Relaxed structures from a DFT study of interstitial P in Si3N4 (P63/m)

They can include metastable forms and reference structures, such as a clean host or a free molecule. Learned potentials proposed many of the starting structures, and made any amorphous part.

A periodic cell (N48PSi36, charge +2, atomic moments summing to 0.6 μB), relaxed in r2SCAN:
85
Lattice="3.8028 -6.5866 5.8122 -7.6055 0 5.8122 -3.8028 -6.5866 -5.8122" pbc="T T T"
N -2.768 -8.787 -2.177
N -6.21 -6.386 -2.174
N -2.419 -4.603 -2.172
N -1.011 -11.016 -0.721
Si -3.592 -9.261 -0.722
N -5.183 -8.574 -0.724
N -9.023 -6.796 -0.719
N -1.396 -6.792 -0.724
Si -6.223 -5.436 -0.724
Si -1.593 -5.069 -0.722
N -4.829 -4.41 -0.723
N -1.367 -1.967 -0.721
Si -0.206 -10.513 0.742
N -7.61 -8.781 0.747
N -2.783 -8.751 0.726
N -0.012 -8.796 0.727
Si -6.003 -8.106 0.73
Si -8.996 -7.738 0.737
Si -1.384 -7.738 0.726
N -6.198 -6.391 0.726
N -2.44 -4.62 0.725
Si -4.022 -3.918 0.727
N -3.797 -2.2 0.735
Si -2.21 -1.52 0.733
Si -2.389 -12.029 2.189
Si -5.308 -11.598 2.185
N -3.748 -10.958 2.183
N -0.999 -11.014 2.187
Si -3.574 -9.237 2.183
N -5.179 -8.58 2.181
N -9.03 -6.798 2.186
N -1.374 -6.782 2.182
Si -6.219 -5.45 2.179
Si 1.213 -5.455 2.183
Si -9.206 -5.079 2.191
Si -1.634 -5.065 2.18
N -7.608 -4.422 2.186
N -4.833 -4.41 2.18
N -0.046 -4.354 2.187
Si -7.371 -2.735 2.184
Si 0.195 -2.639 2.187
N -1.377 -1.951 2.185
N -6.218 -11.206 3.622
Si -0.21 -10.512 3.643
N -7.609 -8.783 3.619
N -0.009 -8.792 3.635
N -2.787 -8.742 3.64
Si -6.004 -8.108 3.628
Si -8.994 -7.735 3.639
Si -1.381 -7.741 3.635
N -6.19 -6.391 3.637
N 1.402 -6.392 3.623
N -2.442 -4.627 3.643
Si -4.02 -3.917 3.624
N -6.584 -2.182 3.629
N -3.801 -2.202 3.639
Si -2.211 -1.519 3.64
Si -7.795 -10.469 3.69
Si 1.572 -8.143 3.655
Si -5.17 -1.168 3.655
Si -5.379 -11.66 5.108
N -3.8 -10.975 5.087
Si -3.59 -9.259 5.087
N -5.184 -8.566 5.088
N -1.399 -6.795 5.092
Si -6.228 -5.436 5.077
Si 1.378 -5.433 5.103
Si -1.584 -5.078 5.076
N -7.601 -4.398 5.099
N -4.819 -4.422 5.09
N 0 -4.396 5.088
Si -7.392 -2.683 5.094
N -6.221 -11.194 6.545
Si -6.037 -8.145 6.526
Si -1.363 -7.755 6.529
N 1.401 -6.384 6.543
Si -3.993 -3.881 6.491
N -6.571 -2.203 6.548
N -2.784 -8.758 6.553
N -6.204 -6.395 6.556
N -2.418 -4.621 6.561
N -5.161 -8.547 7.996
N -1.421 -6.774 7.999
P -3.9 -6.337 8.002
N -4.75 -4.584 7.997

A periodic cell (N48PSi36, atomic moments summing to 0.5 μB), relaxed in r2SCAN:
85
Lattice="3.8028 -6.5866 5.8122 -7.6055 0 5.8122 -3.8028 -6.5866 -5.8122" pbc="T T T"
N -2.768 -8.783 -2.192
N -6.202 -6.385 -2.173
N -2.441 -4.624 -2.176
N -1.021 -11.017 -0.73
Si -3.587 -9.265 -0.73
N -5.153 -8.527 -0.734
N -9.019 -6.779 -0.741
N -1.429 -6.798 -0.724
Si -6.221 -5.437 -0.723
Si -1.596 -5.073 -0.733
N -4.816 -4.43 -0.724
N -1.365 -1.968 -0.741
Si -0.226 -10.528 0.741
N -2.791 -8.783 0.729
N -0.023 -8.809 0.71
N -7.618 -8.747 0.729
Si -6 -8.102 0.724
Si -1.396 -7.759 0.726
Si -9.002 -7.715 0.719
N -6.198 -6.383 0.728
N -2.421 -4.629 0.719
Si -4.004 -3.931 0.72
N -3.777 -2.226 0.698
Si -2.201 -1.52 0.716
Si -2.488 -12.028 2.178
N -3.869 -11.002 2.175
N -1.052 -11.018 2.182
Si -3.617 -9.3 2.179
N -5.173 -8.532 2.179
N -9.034 -6.783 2.179
N -1.412 -6.803 2.174
Si 1.316 -5.486 2.18
Si -6.221 -5.437 2.177
Si -9.203 -5.056 2.187
Si -1.591 -5.082 2.163
N -7.603 -4.405 2.189
N -4.815 -4.424 2.172
N 0.003 -4.387 2.162
Si -7.399 -2.694 2.179
Si 0.207 -2.67 2.172
N -1.367 -1.964 2.173
Si -0.232 -10.518 3.628
N -2.798 -8.775 3.63
N -0.026 -8.803 3.632
N -7.614 -8.749 3.623
Si -6 -8.1 3.631
Si 1.566 -8.144 3.626
Si -9.002 -7.726 3.628
Si -1.399 -7.748 3.633
N -6.197 -6.38 3.632
N 1.307 -6.412 3.64
N -2.418 -4.635 3.606
Si -4 -3.937 3.617
N -6.564 -2.182 3.619
Si -2.199 -1.515 3.631
Si -5.133 -1.171 3.629
N -6.159 -11.037 3.707
Si -7.773 -10.443 3.705
N -3.774 -2.23 3.659
Si -5.371 -11.628 5.107
N -3.782 -10.969 5.12
Si -3.588 -9.252 5.096
N -5.171 -8.539 5.094
N -1.424 -6.79 5.091
Si -6.237 -5.441 5.083
Si 1.371 -5.448 5.08
Si -1.566 -5.051 5.056
N -7.608 -4.392 5.079
N -4.821 -4.428 5.078
N 0.02 -4.39 5.051
Si -7.387 -2.675 5.071
N -2.343 -4.428 6.444
Si -6.036 -8.146 6.539
Si -1.335 -7.758 6.536
N -6.27 -6.408 6.529
N 1.411 -6.388 6.529
Si -3.965 -3.858 6.461
N -6.573 -2.192 6.533
N -6.24 -11.215 6.552
N -2.77 -8.755 6.554
N -5.242 -8.68 7.99
N -1.194 -6.834 7.989
P -3.771 -6.178 8.027
Si -1.731 -5.126 7.977
N -4.721 -4.528 7.99

A periodic cell (N48PSi36, charge +3), relaxed in HSE06:
85
Lattice="3.8028 -6.5866 5.8122 -7.6055 0 5.8122 -3.8028 -6.5866 -5.8122" pbc="T T T"
P -3.937 -7.056 -4.333
N -2.775 -8.756 -2.159
N -6.182 -6.356 -2.174
N -2.424 -4.59 -2.165
Si -6.023 -8.057 -2.122
N -1.01 -10.975 -0.726
Si -3.579 -9.273 -0.684
N -5.158 -8.549 -0.724
N -9.006 -6.769 -0.734
N -1.422 -6.765 -0.712
Si -6.239 -5.411 -0.702
Si -1.593 -5.042 -0.709
N -4.823 -4.422 -0.717
N -1.399 -1.973 -0.744
Si -2.316 -1.597 0.646
Si -0.216 -10.452 0.726
N -7.598 -8.784 0.719
N -2.773 -8.765 0.742
N 0 -8.756 0.727
Si -5.994 -8.099 0.741
Si -8.858 -7.663 0.714
Si -1.384 -7.729 0.736
N -6.24 -6.382 0.739
N -2.413 -4.556 0.746
Si -4.037 -3.939 0.737
N -3.855 -2.21 0.747
N -1.218 -1.799 2.13
Si -2.448 -11.966 2.216
Si -5.409 -11.643 2.179
N -3.817 -10.967 2.166
N -1.016 -11 2.181
Si -3.591 -9.242 2.193
N -5.176 -8.547 2.185
N -9.091 -6.766 2.185
N -1.429 -6.798 2.189
Si 1.411 -5.47 2.172
Si -6.224 -5.427 2.195
Si -1.627 -5.099 2.189
Si -9.19 -4.995 2.194
N -0.006 -4.454 2.182
N -7.596 -4.376 2.198
N -4.818 -4.417 2.194
Si -7.394 -2.661 2.176
Si 0.314 -2.835 2.264
N -6.25 -11.198 3.624
Si -7.819 -10.47 3.626
Si -0.216 -10.489 3.65
N -7.607 -8.757 3.62
N -2.784 -8.766 3.643
N -0.011 -8.778 3.64
Si -6.008 -8.092 3.637
Si 1.57 -8.113 3.592
Si -1.393 -7.742 3.641
N -6.218 -6.37 3.643
N 1.443 -6.388 3.634
N -2.405 -4.577 3.639
Si -4.006 -3.904 3.635
N -3.771 -2.179 3.601
N -6.583 -2.146 3.642
Si -5.169 -1.135 3.619
Si -8.965 -7.718 3.666
Si -7.431 -2.668 5.035
Si -5.403 -11.618 5.076
N -3.812 -10.967 5.089
Si -3.601 -9.252 5.086
N -5.186 -8.564 5.079
N -1.388 -6.787 5.091
Si -6.215 -5.422 5.088
Si 1.419 -5.416 5.059
Si -1.585 -5.067 5.092
N -7.592 -4.359 5.133
N -4.839 -4.361 5.085
N 0.022 -4.409 5.105
N -6.25 -11.207 6.544
N -2.802 -8.751 6.541
Si -6.007 -8.103 6.525
Si -1.429 -7.724 6.54
N -6.172 -6.378 6.531
N -2.433 -4.616 6.537
Si -4.007 -3.919 6.533
N 1.592 -6.42 6.563
N -6.733 -1.915 6.601
N -5.184 -8.569 7.982
N -1.384 -6.778 7.986
N -4.876 -4.336 7.983

A periodic cell (N48PSi36, charge +2, net moment 1 μB), relaxed in HSE06:
85
Lattice="3.8028 -6.5866 5.8122 -7.6055 0 5.8122 -3.8028 -6.5866 -5.8122" pbc="T T T"
N -2.78 -8.757 -2.189
N -6.167 -6.388 -2.166
N -2.445 -4.627 -2.182
N -5.179 -8.589 -0.752
N -1.023 -10.984 -0.735
Si -3.567 -9.284 -0.745
N -8.993 -6.789 -0.727
N -1.41 -6.791 -0.733
Si -6.192 -5.409 -0.75
Si -1.606 -5.062 -0.727
N -4.81 -4.399 -0.721
N -1.385 -1.974 -0.735
Si -6.101 -8.258 0.641
Si -0.214 -10.497 0.717
N -7.668 -8.806 0.724
N -2.744 -8.79 0.725
N 0.019 -8.785 0.708
Si -9.04 -7.733 0.721
Si -1.333 -7.733 0.715
N -2.449 -4.604 0.732
Si -4.017 -3.848 0.721
N -3.804 -2.16 0.723
Si -2.203 -1.51 0.714
N -6.01 -6.422 0.798
P -4.251 -6.777 1.462
N -5.058 -8.39 2.097
Si -2.405 -12.041 2.176
Si -5.41 -11.672 2.183
N -3.81 -11.015 2.194
N -1.039 -10.975 2.177
Si -3.475 -9.363 2.182
N -8.994 -6.785 2.168
N -1.413 -6.787 2.172
Si 1.374 -5.439 2.192
Si -9.232 -5.065 2.175
Si -1.587 -5.048 2.179
N -7.648 -4.366 2.172
N -4.863 -4.37 2.172
N 0 -4.39 2.183
Si 0.207 -2.678 2.172
Si -7.404 -2.643 2.18
N -1.377 -1.977 2.166
Si -6.298 -5.361 2.252
N -6.21 -11.169 3.632
Si -7.814 -10.5 3.63
Si -0.208 -10.485 3.623
N -7.585 -8.777 3.592
N -2.772 -8.772 3.63
N -0.003 -8.776 3.627
Si 1.588 -8.1 3.631
Si -8.985 -7.736 3.621
Si -1.368 -7.728 3.636
N -6.216 -6.366 3.646
N 1.396 -6.382 3.639
N -2.439 -4.615 3.628
Si -4.017 -3.902 3.64
N -6.587 -2.18 3.634
N -3.804 -2.192 3.635
Si -2.213 -1.53 3.601
Si -5.19 -1.158 3.632
Si -6.026 -8.081 3.66
Si -5.392 -11.653 5.088
N -3.783 -10.998 5.118
Si -3.579 -9.267 5.094
N -5.161 -8.549 5.07
N -1.436 -6.78 5.085
Si -6.244 -5.422 5.115
Si 1.385 -5.432 5.084
Si -1.596 -5.058 5.083
N -7.62 -4.39 5.085
N -4.829 -4.426 5.081
N -0.001 -4.395 5.09
Si -7.412 -2.674 5.078
N -6.242 -11.209 6.53
N -2.781 -8.763 6.539
Si -6.002 -8.103 6.539
Si -1.392 -7.725 6.536
N -6.207 -6.383 6.546
N 1.425 -6.377 6.537
N -2.415 -4.561 6.546
Si -4.043 -3.951 6.542
N -6.611 -2.172 6.531
N -5.18 -8.542 7.99
N -1.432 -6.794 7.994
N -4.821 -4.429 7.999

A periodic cell (N48PSi36, charge +1, net moment 2 μB), relaxed in HSE06:
85
Lattice="3.8028 -6.5866 5.8122 -7.6055 0 5.8122 -3.8028 -6.5866 -5.8122" pbc="T T T"
N -2.768 -8.786 -2.18
N -6.2 -6.386 -2.167
N -2.43 -4.617 -2.17
N -1.008 -11.027 -0.726
Si -3.589 -9.263 -0.721
N -5.173 -8.559 -0.724
N -9.017 -6.789 -0.725
N -1.411 -6.794 -0.725
Si -6.221 -5.436 -0.718
Si -1.594 -5.069 -0.723
N -4.823 -4.419 -0.721
N -1.369 -1.967 -0.724
Si -0.214 -10.522 0.743
N -7.611 -8.774 0.743
N -2.785 -8.758 0.729
N -0.019 -8.806 0.718
Si -6.001 -8.106 0.731
Si -8.996 -7.731 0.731
Si -1.384 -7.745 0.727
N -6.196 -6.389 0.732
N -2.433 -4.624 0.727
Si -4.015 -3.919 0.725
N -3.795 -2.206 0.725
Si -2.209 -1.522 0.729
Si -2.418 -12.031 2.189
Si -5.348 -11.631 2.184
N -3.774 -10.964 2.186
N -1.013 -11.021 2.188
Si -3.582 -9.251 2.185
N -5.173 -8.558 2.184
N -9.028 -6.792 2.184
N -1.396 -6.791 2.182
Si 1.24 -5.484 2.184
Si -6.22 -5.444 2.182
Si -9.202 -5.067 2.191
Si -1.619 -5.07 2.179
N -7.603 -4.412 2.188
N -4.823 -4.417 2.179
N -0.028 -4.368 2.182
Si -7.389 -2.712 2.185
Si 0.198 -2.653 2.184
N -1.376 -1.957 2.185
N -6.185 -11.143 3.647
Si -0.217 -10.514 3.64
N -7.609 -8.777 3.622
N -0.019 -8.797 3.639
N -2.791 -8.747 3.642
Si 1.569 -8.153 3.642
Si -6.002 -8.107 3.635
Si -8.995 -7.734 3.635
Si -1.385 -7.74 3.64
N -6.193 -6.388 3.637
N 1.337 -6.41 3.64
N -2.433 -4.628 3.638
Si -4.015 -3.926 3.628
N -6.58 -2.169 3.626
Si -2.21 -1.52 3.641
Si -5.155 -1.159 3.64
Si -7.782 -10.468 3.692
N -3.796 -2.214 3.651
Si -5.373 -11.647 5.105
N -3.791 -10.971 5.104
Si -3.585 -9.254 5.096
N -5.178 -8.557 5.095
N -1.41 -6.789 5.096
Si -6.242 -5.441 5.083
Si 1.373 -5.445 5.093
Si -1.574 -5.066 5.078
N -7.606 -4.389 5.089
N -4.819 -4.433 5.093
N 0.012 -4.392 5.082
Si -7.391 -2.674 5.085
N -6.229 -11.208 6.545
Si -6.038 -8.151 6.538
Si -1.353 -7.743 6.544
N -6.272 -6.408 6.537
N 1.413 -6.385 6.541
N -2.386 -4.556 6.533
Si -3.982 -3.879 6.488
N -6.575 -2.196 6.545
N -2.78 -8.748 6.559
N -5.215 -8.641 7.996
N -1.297 -6.783 7.999
P -3.918 -6.263 7.998
N -4.743 -4.579 7.996

A periodic cell (N48PSi36, net moment 1 μB), relaxed in HSE06:
85
Lattice="3.8028 -6.5866 5.8122 -7.6055 0 5.8122 -3.8028 -6.5866 -5.8122" pbc="T T T"
N -2.769 -8.788 -2.183
N -6.205 -6.389 -2.165
N -2.444 -4.623 -2.165
N -1.013 -11.023 -0.721
Si -3.585 -9.271 -0.719
N -5.156 -8.54 -0.724
N -9.023 -6.776 -0.731
N -1.435 -6.799 -0.72
Si -6.222 -5.44 -0.715
Si -1.599 -5.072 -0.723
N -4.817 -4.433 -0.718
N -1.367 -1.97 -0.729
N -7.619 -8.753 0.736
N -2.788 -8.786 0.739
N -0.019 -8.812 0.719
Si -6.001 -8.105 0.732
Si -1.391 -7.76 0.73
Si -9.002 -7.715 0.728
N -6.197 -6.387 0.735
N -2.424 -4.631 0.731
Si -4.007 -3.931 0.724
N -3.78 -2.225 0.711
Si -2.203 -1.524 0.726
Si -0.227 -10.528 0.754
Si -2.493 -12.03 2.187
N -3.873 -11.004 2.188
N -1.057 -11.023 2.191
Si -3.615 -9.303 2.189
N -5.173 -8.535 2.186
N -9.036 -6.783 2.187
N -1.411 -6.805 2.182
Si 1.312 -5.489 2.174
Si -6.223 -5.441 2.185
Si -9.202 -5.055 2.201
Si -1.592 -5.083 2.173
N -7.601 -4.403 2.198
N -4.816 -4.425 2.177
N 0.002 -4.388 2.177
Si -7.396 -2.693 2.184
Si 0.204 -2.672 2.182
N -1.37 -1.964 2.183
Si -0.234 -10.518 3.634
N -7.615 -8.756 3.631
N -2.796 -8.773 3.637
N -0.025 -8.801 3.64
Si 1.569 -8.152 3.634
Si -6.001 -8.107 3.641
Si -1.398 -7.75 3.64
Si -9.001 -7.729 3.635
N -6.2 -6.384 3.637
N 1.352 -6.414 3.635
N -2.421 -4.64 3.619
Si -4.004 -3.939 3.625
N -6.574 -2.171 3.628
Si -2.203 -1.521 3.642
Si -5.14 -1.168 3.639
N -6.141 -11.007 3.729
Si -7.768 -10.453 3.708
N -3.782 -2.231 3.666
Si -5.369 -11.621 5.122
N -3.778 -10.969 5.133
Si -3.584 -9.253 5.101
N -5.163 -8.528 5.107
N -1.415 -6.795 5.098
Si 1.38 -5.452 5.085
Si -6.25 -5.442 5.086
Si -1.566 -5.06 5.069
N -7.614 -4.387 5.083
N -4.831 -4.426 5.083
N 0.022 -4.398 5.063
Si -7.39 -2.674 5.081
Si -6.035 -8.139 6.548
Si -1.336 -7.757 6.547
N -6.314 -6.408 6.525
N 1.414 -6.39 6.536
N -2.364 -4.465 6.467
Si -3.978 -3.862 6.469
N -6.576 -2.192 6.544
N -6.239 -11.214 6.567
N -2.763 -8.765 6.559
P -3.774 -6.19 7.933
N -5.238 -8.679 7.998
N -1.202 -6.83 7.998
Si -1.732 -5.122 8.017
N -4.717 -4.544 7.993

A periodic cell (N48PSi36, charge -1), relaxed in HSE06:
85
Lattice="3.8028 -6.5866 5.8122 -7.6055 0 5.8122 -3.8028 -6.5866 -5.8122" pbc="T T T"
N -2.782 -8.773 -2.188
N -6.203 -6.387 -2.17
N -2.442 -4.631 -2.17
N -1.013 -11.031 -0.718
Si -3.586 -9.264 -0.724
N -5.153 -8.524 -0.734
N -9.022 -6.768 -0.735
N -1.431 -6.807 -0.725
Si -6.214 -5.447 -0.714
Si -1.6 -5.082 -0.726
N -4.807 -4.442 -0.722
N -1.371 -1.969 -0.734
Si -0.221 -10.528 0.742
N -7.627 -8.764 0.722
N -2.787 -8.785 0.737
N -0.011 -8.809 0.723
Si -6.009 -8.124 0.729
Si -1.387 -7.763 0.73
Si -9 -7.719 0.72
N -6.198 -6.397 0.733
N -2.425 -4.63 0.726
Si -4.011 -3.929 0.725
N -3.79 -2.221 0.709
Si -2.211 -1.523 0.72
Si -2.496 -12.026 2.181
N -3.87 -11.007 2.175
N -1.05 -11.024 2.184
Si -3.618 -9.309 2.186
N -5.165 -8.522 2.182
N -9.028 -6.792 2.184
N -1.424 -6.807 2.18
Si -6.224 -5.457 2.187
Si 1.331 -5.478 2.178
Si -9.198 -5.063 2.194
Si -1.591 -5.083 2.172
N -7.599 -4.41 2.2
N -4.814 -4.438 2.179
N -0.003 -4.387 2.168
Si -7.396 -2.693 2.184
Si 0.203 -2.673 2.177
N -1.376 -1.968 2.176
Si -0.23 -10.52 3.629
N -7.622 -8.792 3.636
N -2.79 -8.78 3.635
N -0.024 -8.803 3.641
Si -6.012 -8.147 3.646
Si 1.571 -8.133 3.629
Si -8.988 -7.751 3.63
Si -1.396 -7.745 3.645
N -6.213 -6.405 3.639
N 1.268 -6.411 3.64
N -2.417 -4.63 3.615
Si -4.006 -3.939 3.629
N -6.559 -2.207 3.63
Si -2.206 -1.519 3.636
Si -5.153 -1.162 3.637
N -6.056 -10.885 3.734
Si -7.749 -10.534 3.685
N -3.786 -2.228 3.661
Si -5.357 -11.606 5.107
N -3.76 -10.973 5.142
Si -3.58 -9.257 5.103
N -5.147 -8.511 5.117
N -1.434 -6.786 5.102
Si -6.248 -5.454 5.086
Si 1.374 -5.45 5.08
Si -1.567 -5.041 5.076
N -7.616 -4.395 5.083
N -4.827 -4.444 5.079
N 0.025 -4.388 5.055
Si -7.393 -2.679 5.077
N -6.318 -6.404 6.533
N 1.406 -6.392 6.533
N -2.326 -4.385 6.451
Si -3.976 -3.895 6.482
N -6.586 -2.182 6.536
N -6.231 -11.215 6.561
N -2.751 -8.796 6.558
Si -6.022 -8.126 6.552
Si -1.359 -7.748 6.552
N -5.24 -8.685 8
N -1.211 -6.83 8.002
Si -1.774 -5.115 8.004
N -4.775 -4.47 7.986
P -3.758 -6.172 8.126

A periodic cell (N48PSi36, charge -2, net moment 1 μB), relaxed in HSE06:
85
Lattice="3.8028 -6.5866 5.8122 -7.6055 0 5.8122 -3.8028 -6.5866 -5.8122" pbc="T T T"
N -2.799 -8.752 -2.177
N -6.184 -6.393 -2.169
N -2.433 -4.64 -2.174
N -1.056 -11.012 -0.707
Si -3.584 -9.268 -0.725
N -5.155 -8.537 -0.731
N -9.014 -6.756 -0.75
N -1.419 -6.817 -0.731
Si -6.198 -5.445 -0.717
Si -1.586 -5.092 -0.727
N -4.789 -4.448 -0.724
N -1.377 -1.984 -0.741
Si -0.23 -10.529 0.721
N -2.79 -8.78 0.737
N -0.013 -8.812 0.73
N -7.603 -8.72 0.661
Si -5.999 -8.103 0.721
Si -1.387 -7.764 0.728
Si -8.998 -7.711 0.708
N -6.176 -6.381 0.733
N -2.407 -4.64 0.729
Si -3.99 -3.938 0.723
N -3.781 -2.227 0.708
Si -2.192 -1.536 0.728
Si -2.489 -12.032 2.181
N -3.86 -11.007 2.169
N -1.041 -11.033 2.182
Si -3.617 -9.307 2.184
N -5.167 -8.528 2.172
N -9.009 -6.799 2.184
N -1.442 -6.818 2.178
Si -6.219 -5.45 2.19
Si -9.192 -5.072 2.189
Si -1.546 -5.088 2.178
N -7.597 -4.399 2.195
N -4.806 -4.435 2.171
N 0.04 -4.438 2.171
Si -7.4 -2.672 2.188
Si 0.258 -2.732 2.171
N -1.35 -2.002 2.174
Si -7.784 -10.67 3.604
Si -0.221 -10.531 3.622
N -7.612 -8.839 3.648
N -2.788 -8.781 3.635
N -0.031 -8.819 3.64
Si -6.03 -8.175 3.642
Si 1.549 -8.12 3.64
Si -8.964 -7.789 3.628
Si -1.388 -7.745 3.641
N -6.206 -6.414 3.629
N -2.413 -4.633 3.615
Si -3.999 -3.934 3.621
N -6.541 -2.22 3.631
N -3.777 -2.221 3.633
Si -2.187 -1.532 3.624
Si -5.146 -1.156 3.625
N -6.02 -10.881 3.723
N 1.159 -6.427 3.683
Si -5.343 -11.595 5.101
N -3.74 -10.971 5.149
Si -3.576 -9.252 5.103
N -5.146 -8.526 5.113
N -1.452 -6.795 5.105
Si -6.238 -5.457 5.08
Si 1.347 -5.455 5.092
Si -1.593 -5.051 5.089
N -7.609 -4.395 5.073
N -4.827 -4.427 5.059
N -0.005 -4.388 5.091
Si -7.391 -2.678 5.073
Si -6.032 -8.124 6.541
N -6.296 -6.413 6.506
N 1.409 -6.406 6.546
N -2.406 -4.48 6.486
Si -4.029 -3.844 6.494
N -6.608 -2.134 6.513
N -6.228 -11.215 6.555
N -2.76 -8.768 6.562
Si -1.345 -7.749 6.552
N -4.999 -4.072 7.898
N -5.244 -8.661 8.002
N -1.191 -6.813 7.99
Si -6.091 -5.498 7.998
Si -1.765 -5.117 8.02
P -3.883 -6.175 8.426

A periodic cell (N48PSi36, charge -3), relaxed in HSE06:
85
Lattice="3.8028 -6.5866 5.8122 -7.6055 0 5.8122 -3.8028 -6.5866 -5.8122" pbc="T T T"
N -2.782 -8.804 -2.16
Si -6.009 -8.057 -2.158
N -7.071 -6.595 -2.161
P -4.493 -6.366 -2.153
N -2.341 -4.405 -2.162
Si -6.146 -5.527 -0.843
N -1.003 -10.961 -0.716
Si -3.622 -9.27 -0.701
N -5.259 -8.733 -0.664
N -1.411 -6.739 -0.725
Si -1.594 -4.996 -0.723
N -1.353 -1.948 -0.708
N -9.165 -6.761 -0.632
N -4.943 -4.136 -0.639
Si -0.223 -10.408 0.741
N -2.805 -8.705 0.72
N 0.022 -8.701 0.682
Si -6.029 -8.127 0.746
Si -1.387 -7.704 0.723
N -6.18 -6.4 0.727
N -2.46 -4.602 0.729
N -7.647 -8.759 0.77
Si -9.032 -7.708 0.77
Si -4.043 -3.829 0.754
N -3.805 -2.121 0.783
Si -2.198 -1.511 0.756
N -1.13 -10.712 2.126
Si -5.372 -11.63 2.193
N -3.77 -10.985 2.193
Si -3.565 -9.283 2.19
N -5.177 -8.573 2.203
N -1.414 -6.777 2.18
N -9.038 -6.741 2.22
Si -6.22 -5.432 2.154
Si 1.396 -5.433 2.215
Si -1.609 -5.052 2.183
Si -9.188 -4.99 2.21
N -7.58 -4.361 2.194
N -4.812 -4.431 2.196
N 0.003 -4.418 2.204
Si 0.179 -2.7 2.198
Si -7.34 -2.625 2.236
N -1.446 -2.144 2.161
Si -2.333 -12.099 2.338
Si -7.804 -10.474 3.648
N -7.617 -8.75 3.642
N -2.804 -8.714 3.644
N 0.005 -8.747 3.643
Si -6.004 -8.101 3.649
Si -1.377 -7.731 3.641
N -6.193 -6.369 3.641
N -2.438 -4.674 3.648
N -6.214 -11.158 3.656
Si -0.263 -10.514 3.652
Si 1.596 -8.112 3.655
Si -9.018 -7.713 3.651
N 1.442 -6.37 3.67
Si -4.019 -3.953 3.654
N -3.784 -2.299 3.67
N -6.508 -2.127 3.66
Si -4.907 -0.983 3.659
Si -5.384 -11.626 5.128
N -3.78 -10.996 5.105
Si -3.555 -9.299 5.104
N -5.154 -8.549 5.099
N -1.417 -6.775 5.092
Si -6.232 -5.421 5.101
Si 1.417 -5.429 5.144
Si -1.585 -5.05 5.106
N -7.589 -4.36 5.117
N -4.812 -4.447 5.118
N 0.021 -4.406 5.111
Si -7.35 -2.624 5.075
N -6.233 -11.124 6.575
N -2.797 -8.738 6.556
Si -5.978 -8.084 6.55
Si -1.412 -7.708 6.554
N -6.179 -6.362 6.561
N 1.475 -6.372 6.581
N -2.429 -4.587 6.555
Si -4.015 -3.893 6.553
N -6.595 -2.188 6.586
N -5.148 -8.519 8.009
N -1.554 -6.758 7.957
N -4.812 -4.404 8.012

A periodic cell (N48PSi36, charge +3), relaxed in DD-RSH-CAM:
85
Lattice="3.8028 -6.5866 5.8122 -7.6055 0 5.8122 -3.8028 -6.5866 -5.8122" pbc="T T T"
P -3.966 -7.095 -4.325
N -2.778 -8.76 -2.158
N -6.178 -6.35 -2.175
N -2.42 -4.592 -2.165
Si -6.035 -8.048 -2.119
N -0.999 -10.972 -0.728
Si -3.585 -9.27 -0.682
N -5.166 -8.546 -0.728
N -9.006 -6.772 -0.732
N -1.42 -6.774 -0.712
Si -6.232 -5.404 -0.702
Si -1.593 -5.052 -0.711
N -4.818 -4.417 -0.719
N -1.412 -1.976 -0.747
Si -2.336 -1.596 0.634
Si -0.205 -10.453 0.728
N -7.603 -8.78 0.719
N -2.779 -8.763 0.742
N 0.002 -8.755 0.726
Si -5.998 -8.093 0.741
Si -8.862 -7.655 0.721
Si -1.386 -7.735 0.737
N -6.23 -6.375 0.737
N -2.413 -4.567 0.745
Si -4.034 -3.945 0.737
N -3.865 -2.215 0.746
N -1.226 -1.806 2.121
Si -2.435 -11.955 2.217
Si -5.404 -11.647 2.18
N -3.813 -10.97 2.163
N -1.016 -10.98 2.182
Si -3.597 -9.242 2.192
N -5.18 -8.545 2.183
N -9.052 -6.766 2.19
N -1.429 -6.804 2.191
Si 1.419 -5.468 2.171
Si -6.221 -5.421 2.196
Si -1.625 -5.108 2.188
Si -9.186 -5.005 2.194
N -0.003 -4.46 2.182
N -7.595 -4.373 2.199
N -4.814 -4.413 2.196
Si -7.403 -2.66 2.175
Si 0.307 -2.845 2.275
N -6.239 -11.198 3.626
Si -7.805 -10.47 3.626
Si -0.208 -10.486 3.647
N -7.604 -8.758 3.622
N -2.792 -8.766 3.643
N -0.011 -8.774 3.641
Si -6.009 -8.086 3.635
Si 1.565 -8.105 3.588
Si -1.399 -7.748 3.642
N -6.21 -6.364 3.643
N 1.445 -6.381 3.634
N -2.401 -4.583 3.638
Si -4 -3.905 3.636
N -3.776 -2.178 3.603
N -6.592 -2.147 3.645
Si -5.178 -1.137 3.621
Si -8.962 -7.721 3.662
Si -7.449 -2.672 5.03
Si -5.397 -11.619 5.08
N -3.808 -10.966 5.087
Si -3.609 -9.251 5.085
N -5.189 -8.556 5.078
N -1.394 -6.792 5.093
Si -6.21 -5.416 5.087
Si 1.429 -5.407 5.056
Si -1.581 -5.072 5.092
N -7.594 -4.361 5.133
N -4.83 -4.361 5.088
N 0.025 -4.409 5.106
N -6.237 -11.195 6.545
N -2.81 -8.753 6.541
Si -6.009 -8.097 6.523
Si -1.44 -7.729 6.542
N -6.171 -6.372 6.529
N -2.425 -4.616 6.537
Si -3.998 -3.917 6.534
N 1.598 -6.425 6.56
N -6.76 -1.905 6.61
N -5.188 -8.56 7.981
N -1.393 -6.782 7.986
N -4.865 -4.34 7.983
